Relaxed structures: BiSbSe2Te

In BiSbSe2Te, every Sb atom was replaced by As or In. Each began in the structure of BiSbSe2Te, and the atoms and the lattice relaxed within its symmetry.

BiSbSe2Te (R-3m), relaxed in HSE06+D3 (VASP):
{"group": "R-3m", "cell": {"a": 4.156, "c": 59.714}, "sites": [["Bi", "6c", 0, 0, 0.0492], ["Sb", "6c", 0, 0, 0.4523], ["Se", "6c", 0, 0, 0.1431], ["Se", "6c", 0, 0, 0.3569], ["Te", "6c", 0, 0, 0.2481]]}

BiSbSe2Te (R-3m), relaxed in rev-vdW-DF2 (Quantum ESPRESSO):
{"group": "R-3m", "cell": {"a": 4.211, "c": 58.374}, "sites": [["Bi", "6c", 0, 0, 0.0484], ["Sb", "6c", 0, 0, 0.4535], ["Se", "6c", 0, 0, 0.1456], ["Se", "6c", 0, 0, 0.355], ["Te", "6c", 0, 0, 0.2481]]}

BiSbSe2Te (R-3m), relaxed in r2SCAN+D3(BJ) (VASP):
{"group": "R-3m", "cell": {"a": 4.174, "c": 59.191}, "sites": [["Bi", "6c", 0, 0, 0.049], ["Sb", "6c", 0, 0, 0.4529], ["Se", "6c", 0, 0, 0.1441], ["Se", "6c", 0, 0, 0.3563], ["Te", "6c", 0, 0, 0.248]]}

BiAsSe2Te (R-3m), relaxed in rev-vdW-DF2 (Quantum ESPRESSO):
{"group": "R-3m", "cell": {"a": 4.088, "c": 57.196}, "sites": [["As", "6c", 0, 0, 0.4559], ["Bi", "6c", 0, 0, 0.0512], ["Se", "6c", 0, 0, 0.146], ["Se", "6c", 0, 0, 0.356], ["Te", "6c", 0, 0, 0.2431]]}

BiAsSe2Te (R-3m), relaxed in r2SCAN+D3(BJ) (VASP):
{"group": "R-3m", "cell": {"a": 4.044, "c": 58.061}, "sites": [["As", "6c", 0, 0, 0.4551], ["Bi", "6c", 0, 0, 0.0518], ["Se", "6c", 0, 0, 0.1444], ["Se", "6c", 0, 0, 0.3572], ["Te", "6c", 0, 0, 0.2431]]}

BiInSe2Te (R-3m), relaxed in rev-vdW-DF2 (Quantum ESPRESSO):
{"group": "R-3m", "cell": {"a": 4.184, "c": 57.635}, "sites": [["Bi", "6c", 0, 0, 0.0489], ["In", "6c", 0, 0, 0.4543], ["Se", "6c", 0, 0, 0.1431], ["Se", "6c", 0, 0, 0.3551], ["Te", "6c", 0, 0, 0.247]]}

BiInSe2Te (R-3m), relaxed in r2SCAN+D3(BJ) (VASP):
{"group": "R-3m", "cell": {"a": 4.146, "c": 58.573}, "sites": [["Bi", "6c", 0, 0, 0.0497], ["In", "6c", 0, 0, 0.4538], ["Se", "6c", 0, 0, 0.1418], ["Se", "6c", 0, 0, 0.3567], ["Te", "6c", 0, 0, 0.2467]]}

BiAsSe2Te (R-3m), held on the lattice of BiSbSe2Te, relaxed in HSE06+D3 (VASP):
{"group": "R-3m", "cell": {"a": 4.156, "c": 59.721}, "sites": [["As", "6c", 0, 0, 0.4547], ["Bi", "6c", 0, 0, 0.0545], ["Se", "6c", 0, 0, 0.1422], ["Se", "6c", 0, 0, 0.362], ["Te", "6c", 0, 0, 0.242]]}

BiAsSe2Te (R-3m), held on the lattice of BiSbSe2Te, relaxed in rev-vdW-DF2 (Quantum ESPRESSO):
{"group": "R-3m", "cell": {"a": 4.211, "c": 58.374}, "sites": [["As", "6c", 0, 0, 0.4563], ["Bi", "6c", 0, 0, 0.0536], ["Se", "6c", 0, 0, 0.1454], ["Se", "6c", 0, 0, 0.3599], ["Te", "6c", 0, 0, 0.2418]]}

BiAsSe2Te (R-3m), held on the lattice of BiSbSe2Te, relaxed in r2SCAN+D3(BJ) (VASP):
{"group": "R-3m", "cell": {"a": 4.174, "c": 59.208}, "sites": [["As", "6c", 0, 0, 0.4552], ["Bi", "6c", 0, 0, 0.0539], ["Se", "6c", 0, 0, 0.1434], ["Se", "6c", 0, 0, 0.3608], ["Te", "6c", 0, 0, 0.2422]]}
